Relaxed structures: Ba3GeS4O

In Ba3GeS4O, every Ge atom was replaced by Si, Ti or Sn. Each began in the structure of Ba3GeS4O, and the atoms and the lattice relaxed within its symmetry.

Ba3GeS4O (R3m), relaxed in HSE06 (our DFT code) (doubtful: two programs disagree under PBEsol):
{"group": "R3m", "cell": {"a": 9.302, "c": 10.377}, "sites": [["Ba", "9b", 0.0274, 0.5137, 0.9765], ["Ge", "3a", 0, 0, 0.0202], ["O", "3a", 0, 0, 0.1904], ["S", "3a", 0, 0, 0.5005], ["S", "9b", 0.2033, 0.4066, 0.6198]]}

Ba3GeS4O (R3m), relaxed in PBEsol+U (VASP):
{"group": "R3m", "cell": {"a": 9.235, "c": 10.127}, "sites": [["Ba", "9b", 0.0291, 0.5145, 0.9755], ["Ge", "3a", 0, 0, 0.0176], ["O", "3a", 0, 0, 0.1939], ["S", "3a", 0, 0, 0.505], ["S", "9b", 0.2014, 0.4028, 0.619]]}

Ba3SiS4O (R3m), relaxed in PBEsol (our DFT code):
{"group": "R3m", "cell": {"a": 9.171, "c": 10.021}, "sites": [["Ba", "9b", 0.0256, 0.5128, 0.9732], ["O", "3a", 0, 0, 0.187], ["S", "3a", 0, 0, 0.502], ["S", "9b", 0.2062, 0.4124, 0.6225], ["Si", "3a", 0, 0, 0.0239]]}

Ba3SiS4O (R3m), relaxed in PBEsol+U (VASP):
{"group": "R3m", "cell": {"a": 9.17, "c": 10.018}, "sites": [["Ba", "9b", 0.0259, 0.513, 0.9731], ["O", "3a", 0, 0, 0.1873], ["S", "3a", 0, 0, 0.5023], ["S", "9b", 0.2062, 0.4124, 0.6225], ["Si", "3a", 0, 0, 0.0235]]}

Ba3TiS4O (R3m), relaxed in PBEsol (our DFT code):
{"group": "R3m", "cell": {"a": 9.298, "c": 10.22}, "sites": [["Ba", "9b", 0.0217, 0.5109, 0.9781], ["O", "3a", 0, 0, 0.1911], ["S", "3a", 0, 0, 0.4968], ["S", "9b", 0.1994, 0.3988, 0.6192], ["Ti", "3a", 0, 0, 0.0204]]}

Ba3TiS4O (R3m), relaxed in r2SCAN (our DFT code):
{"group": "R3m", "cell": {"a": 9.436, "c": 10.354}, "sites": [["Ba", "9b", 0.0209, 0.5105, 0.9772], ["O", "3a", 0, 0, 0.1893], ["S", "3a", 0, 0, 0.4945], ["S", "9b", 0.2006, 0.4011, 0.6212], ["Ti", "3a", 0, 0, 0.0211]]}

Ba3TiS4O (R3m), relaxed in PBEsol+U (VASP):
{"group": "R3m", "cell": {"a": 9.306, "c": 10.27}, "sites": [["Ba", "9b", 0.023, 0.5115, 0.9787], ["O", "3a", 0, 0, 0.1928], ["S", "3a", 0, 0, 0.4976], ["S", "9b", 0.1987, 0.3973, 0.6179], ["Ti", "3a", 0, 0, 0.0197]]}

Ba3SnS4O (R3m), relaxed in PBEsol (our DFT code):
{"group": "R3m", "cell": {"a": 9.354, "c": 10.467}, "sites": [["Ba", "9b", 0.0326, 0.5163, 0.9812], ["O", "3a", 0, 0, 0.2026], ["S", "3a", 0, 0, 0.5049], ["S", "9b", 0.1926, 0.3853, 0.6122], ["Sn", "3a", 0, 0, 0.0122]]}

Ba3SnS4O (R3m), relaxed in r2SCAN (our DFT code):
{"group": "R3m", "cell": {"a": 9.484, "c": 10.599}, "sites": [["Ba", "9b", 0.0317, 0.5159, 0.98], ["O", "3a", 0, 0, 0.2006], ["S", "3a", 0, 0, 0.5019], ["S", "9b", 0.195, 0.3901, 0.6146], ["Sn", "3a", 0, 0, 0.0138]]}

Ba3SnS4O (R3m), relaxed in PBEsol+U (VASP):
{"group": "R3m", "cell": {"a": 9.354, "c": 10.46}, "sites": [["Ba", "9b", 0.0329, 0.5165, 0.981], ["O", "3a", 0, 0, 0.2028], ["S", "3a", 0, 0, 0.5053], ["S", "9b", 0.1927, 0.3853, 0.6124], ["Sn", "3a", 0, 0, 0.0117]]}

Ba3SiS4O (R3m), held on the lattice of Ba3GeS4O, relaxed in HSE06 (our DFT code):
{"group": "R3m", "cell": {"a": 9.303, "c": 10.371}, "sites": [["Ba", "9b", 0.0237, 0.5119, 0.974], ["O", "3a", 0, 0, 0.1827], ["S", "3a", 0, 0, 0.4961], ["S", "9b", 0.2083, 0.4166, 0.6243], ["Si", "3a", 0, 0, 0.0263]]}

Ba3SiS4O (R3m), held on the lattice of Ba3GeS4O, relaxed in PBEsol (our DFT code):
{"group": "R3m", "cell": {"a": 9.236, "c": 10.133}, "sites": [["Ba", "9b", 0.025, 0.5125, 0.9737], ["O", "3a", 0, 0, 0.186], ["S", "3a", 0, 0, 0.5001], ["S", "9b", 0.2067, 0.4135, 0.6228], ["Si", "3a", 0, 0, 0.0245]]}

Ba3SiS4O (R3m), held on the lattice of Ba3GeS4O, relaxed in r2SCAN (our DFT code):
{"group": "R3m", "cell": {"a": 9.356, "c": 10.255}, "sites": [["Ba", "9b", 0.0247, 0.5123, 0.9715], ["O", "3a", 0, 0, 0.1846], ["S", "3a", 0, 0, 0.4979], ["S", "9b", 0.2085, 0.417, 0.6257], ["Si", "3a", 0, 0, 0.0261]]}

Ba3SiS4O (R3m), held on the lattice of Ba3GeS4O, relaxed in PBEsol+U (VASP):
{"group": "R3m", "cell": {"a": 9.235, "c": 10.129}, "sites": [["Ba", "9b", 0.0254, 0.5127, 0.9736], ["O", "3a", 0, 0, 0.1863], ["S", "3a", 0, 0, 0.5005], ["S", "9b", 0.2068, 0.4135, 0.6228], ["Si", "3a", 0, 0, 0.0241]]}
